Crystal record: TiCr6P4 (P-6m2)

The starting structure is a calculated one, made by putting other elements into a structure from the Materials Project or the Crystallography Open Database and relaxing it with the learned potential PET-OMat.

PBEsol: plane-wave DFT (our DFT code), gave the structure
PET-OMat-S: machine-learned potential, relaxed for itself
r2SCAN: meta-GGA DFT (VASP), relaxed for itself
HSE06: hybrid DFT (our DFT code), at the PBEsol geometry

Computing times, on virtual CPUs of a shared AMD EPYC server
Method | k-points | One run
PBEsol (our DFT code) | 6×6×11 | 38 s on 1 CPU
r2SCAN (VASP) | 6×6×11 | not given
HSE06 (our DFT code) | 6×6×10 | 80 s on 8 CPUs
PET-OMat-S | n/a | under 1 s on 1 CPU
PBEsol+DMFT (w2dynamics) | 12×6×6 | not given
One run is the wall time to compute the 11-atom cell from scratch, at fixed geometry with those k-points, plus any analysis of its bands, orbitals and charges, which differs between methods. DMFT's k-points and times are for primitive cells, which can have fewer atoms, and one run covers its bands and all the iterations of its loop.

The properties listed below are for a state with no moment on Cr. The formation energy's elemental references include orthorhombic P. HSE06 tends to make a metal's bands too wide and its moments too large, so a GGA is often nearer to measurement. The density of states is a broadened average over interpolated bands, and can be 20% or more from the value at the Fermi level itself.

Method | Formation energy (eV/atom) | Bulk modulus (GPa) | Density of states within 0.4 eV of E_F (states/eV per atom) | Shear modulus (GPa)
PBEsol | −0.625 | 237 | 1.04 | 58
PET-OMat-S | −0.580 | 185 | n/a | 89
r2SCAN | −0.397 | n/a | 0.97 | n/a
HSE06 | n/a | n/a | 0.56 | n/a

At 0 K, PBEsol finds no imaginary vibration at the zone centre, though r2SCAN finds almost no stiffness against one strain.

{"space_group": "P-6m2 (No. 187)", "abc_angstrom": [7.016, 7.016, 3.037], "angles": [90, 90, 120], "sites": [["P", "1a", 0, 0, 0], ["P", "3k", 0.023, 0.5115, 0.5], ["Ti", "1e", 0.6667, 0.3333, 0], ["Cr", "3j", 0.204, 0.408, 0], ["Cr", "3k", 0.2739, 0.1369, 0.5]]}